Relaxed structures: EuPt2Si2

In EuPt2Si2, one Si atom in 12 was replaced by As or Sb. All runs used one cell of 30 atoms, in which the atoms and the lattice relaxed.

EuPt2Si2 (C2/m), spin-polarized, relaxed in PBEsol:
{"group": "C2/m", "cell": {"a": 5.597, "b": 9.961, "c": 4.183, "beta": 131.97}, "sites": [["Eu", "2a", 0, 0, 0], ["Pt", "4h", 0, 0.25, 0.5], ["Si", "4g", 0, 0.3788, 0]]}

EuPt2Si2 (C2/m), spin-polarized, relaxed in r2SCAN:
{"group": "C2/m", "cell": {"a": 5.644, "b": 9.977, "c": 4.238, "beta": 131.73}, "sites": [["Eu", "2a", 0, 0, 0], ["Pt", "4h", 0, 0.2499, 0.5], ["Si", "4g", 0, 0.3764, 0]]}

EuPt2Si2 (C2/m), spin-polarized, relaxed in HSE06:
{"group": "C2/m", "cell": {"a": 5.628, "b": 10.035, "c": 4.249, "beta": 131.45}, "sites": [["Eu", "2a", 0, 0, 0], ["Pt", "4h", 0, 0.2498, 0.5], ["Si", "4g", 0, 0.3739, 0]]}

As substituting for Si in EuPt2Si2 (C2/m), 1 in 12, spin-polarized, relaxed in PBEsol:
30
Lattice="0.4835 8.3979 0 6.4195 2.4621 4.9749 6.4195 2.4621 -4.9749" pbc="T T T"
Pt 8.714 6.752 -2.556
Pt 4.281 2.296 -2.473
Pt 6.586 4.595 -2.456
Pt 4.601 6.585 -2.473
Pt 6.781 8.774 -2.502
Pt 8.973 10.962 -2.487
Si 11.102 11.102 -1.253
Si 2.203 2.185 -1.204
Si 6.396 2.469 -1.222
Si 2.486 6.412 -1.222
Si 6.678 6.696 -1.204
As 10.86 6.903 -1.048
Eu 4.441 4.441 -0.011
Eu 8.648 4.693 -0.001
Eu 4.683 8.64 0.021
Eu 8.888 8.875 -0.009
Eu 13.073 9.113 -0.001
Si 2.219 2.188 1.192
Si 6.417 2.475 1.206
Si 2.465 6.407 1.206
Si 6.663 6.694 1.192
Si 11.102 11.102 1.167
Si 10.86 6.903 1.385
Pt 4.312 2.315 2.432
Pt 6.587 4.591 2.418
Pt 4.57 6.567 2.432
Pt 8.715 6.748 2.519
Pt 6.812 8.779 2.488
Pt 9.004 10.968 2.473
Eu 6.413 2.469 4.966

As substituting for Si in EuPt2Si2 (C2/m), 1 in 12, spin-polarized, relaxed in r2SCAN:
30
Lattice="0.5132 8.5026 0 6.5061 2.5105 4.9863 6.5061 2.5105 -4.9863" pbc="T T T"
Pt 8.804 6.837 -2.58
Pt 4.359 2.352 -2.476
Pt 6.673 4.664 -2.463
Pt 4.658 6.663 -2.476
Pt 6.902 8.916 -2.5
Pt 9.114 11.123 -2.489
Si 11.271 11.27 -1.26
Si 2.253 2.217 -1.238
Si 6.49 2.522 -1.231
Si 2.527 6.494 -1.231
Si 6.763 6.799 -1.238
As 11.015 7.018 -1.068
Eu 4.508 4.508 0
Eu 8.776 4.779 -0.001
Eu 4.765 8.759 0.017
Eu 9.024 9.01 -0.013
Eu 13.253 9.258 -0.001
Si 2.24 2.211 1.199
Si 6.488 2.534 1.248
Si 2.529 6.482 1.248
Si 6.777 6.804 1.199
Si 11.271 11.27 1.213
Si 11.015 7.018 1.391
Pt 4.345 2.325 2.426
Pt 6.719 4.689 2.407
Pt 4.672 6.691 2.426
Pt 8.85 6.862 2.523
Pt 6.922 8.906 2.497
Pt 9.134 11.113 2.486
Eu 6.499 2.516 4.973

As substituting for Si in EuPt2Si2 (C2/m), 1 in 12, spin-polarized, relaxed in HSE06:
30
Lattice="0.5239 8.5056 0 6.5095 2.5193 5.0275 6.5095 2.5193 -5.0275" pbc="T T T"
Pt 8.828 6.853 -2.588
Pt 4.346 2.344 -2.498
Pt 6.693 4.691 -2.485
Pt 4.682 6.685 -2.498
Pt 6.914 8.929 -2.524
Pt 9.12 11.127 -2.516
Si 2.251 2.212 -1.26
Si 6.48 2.537 -1.27
Si 2.549 6.492 -1.27
Si 6.778 6.817 -1.26
Si 11.286 11.287 -1.321
As 11.024 7.034 -1.08
Eu 4.514 4.515 -0.007
Eu 8.782 4.791 0
Eu 4.776 8.768 0.024
Eu 9.034 9.023 -0.012
Eu 13.266 9.277 0
Si 2.257 2.215 1.233
Si 6.772 6.815 1.233
Si 11.286 11.287 1.231
Si 6.496 2.546 1.269
Si 2.532 6.484 1.269
Si 11.024 7.034 1.437
Pt 6.71 4.696 2.439
Pt 4.361 2.357 2.454
Pt 4.668 6.673 2.454
Pt 8.845 6.858 2.543
Pt 6.942 8.927 2.512
Pt 9.148 11.125 2.503
Eu 6.504 2.525 5.016

Sb substituting for Si in EuPt2Si2 (C2/m), 1 in 12, spin-polarized, relaxed in PBEsol:
30
Lattice="0.4864 8.4491 0 6.4556 2.4772 5.0004 6.4556 2.4772 -5.0004" pbc="T T T"
Eu 6.962 10.89 -4.98
Pt 8.648 6.715 -2.635
Pt 4.381 2.361 -2.464
Pt 6.599 4.606 -2.465
Pt 4.551 6.575 -2.464
Pt 6.879 8.884 -2.493
Pt 9.043 11.042 -2.476
Si 2.265 2.181 -1.261
Si 6.666 6.755 -1.261
Si 6.467 2.504 -1.179
Si 2.465 6.431 -1.179
Sb 10.921 6.945 -1.21
Si 11.165 11.17 -1.154
Eu 4.466 4.468 0.018
Eu 8.699 4.706 0.003
Eu 4.709 8.692 -0.034
Eu 8.911 8.972 0.02
Eu 13.144 9.184 0.003
Si 2.163 2.153 1.13
Si 6.769 6.783 1.13
Si 6.384 2.519 1.281
Si 2.548 6.417 1.281
Si 11.165 11.17 1.287
Si 10.921 6.945 1.39
Pt 4.224 2.184 2.389
Pt 6.739 4.698 2.365
Pt 4.708 6.752 2.389
Pt 8.789 6.806 2.536
Pt 6.831 8.82 2.525
Pt 8.995 10.978 2.507

Sb substituting for Si in EuPt2Si2 (C2/m), 1 in 12, spin-polarized, relaxed in r2SCAN:
30
Lattice="0.4287 8.5561 0 6.5211 2.4607 5.0095 6.5211 2.4607 -5.0095" pbc="T T T"
Pt 8.671 6.746 -2.645
Pt 4.427 2.376 -2.467
Pt 6.648 4.623 -2.478
Pt 4.554 6.609 -2.467
Pt 6.911 8.99 -2.484
Pt 9.056 11.13 -2.476
Si 2.293 2.179 -1.286
Si 6.687 6.806 -1.286
Si 6.53 2.505 -1.195
Si 2.451 6.48 -1.195
Sb 11.011 6.953 -1.245
Si 11.226 11.231 -1.172
Eu 4.49 4.492 0.029
Eu 8.786 4.705 -0.003
Eu 0.449 8.524 0.01
Eu 4.705 8.771 -0.041
Eu 8.96 9.017 0.01
Eu 13.237 9.202 -0.003
Si 2.199 2.184 1.159
Si 6.782 6.801 1.159
Si 6.452 2.506 1.308
Si 2.529 6.479 1.308
Si 11.226 11.231 1.326
Si 11.011 6.953 1.398
Pt 4.284 2.15 2.39
Pt 6.831 4.7 2.365
Pt 4.696 6.835 2.39
Pt 8.853 6.823 2.532
Pt 6.874 8.871 2.533
Pt 9.019 11.012 2.525

Sb substituting for Si in EuPt2Si2 (C2/m), 1 in 12, spin-polarized, relaxed in HSE06:
30
Lattice="0.4877 8.5274 0 6.52 2.4974 5.0708 6.52 2.4974 -5.0708" pbc="T T T"
Pt 8.698 6.748 -2.669
Pt 4.468 2.432 -2.496
Pt 6.652 4.638 -2.518
Pt 4.55 6.583 -2.496
Pt 6.982 9.013 -2.513
Pt 9.126 11.149 -2.513
Si 2.323 2.183 -1.342
Si 6.695 6.832 -1.342
Sb 11.029 7.005 -1.29
Si 6.545 2.545 -1.206
Si 2.473 6.47 -1.206
Si 11.273 11.269 -1.196
Eu 4.509 4.507 0.033
Eu 8.797 4.745 0.008
Eu 0.505 8.49 0.011
Eu 4.753 8.771 -0.047
Eu 9.001 9.053 0.011
Eu 13.262 9.265 0.008
Si 2.192 2.172 1.157
Si 6.826 6.843 1.157
Si 6.427 2.558 1.362
Si 2.591 6.457 1.362
Si 11.029 7.005 1.381
Si 11.273 11.269 1.416
Pt 4.252 2.174 2.427
Pt 6.84 4.764 2.402
Pt 4.767 6.84 2.427
Pt 8.887 6.874 2.553
Pt 6.9 8.891 2.558
Pt 9.045 11.027 2.558
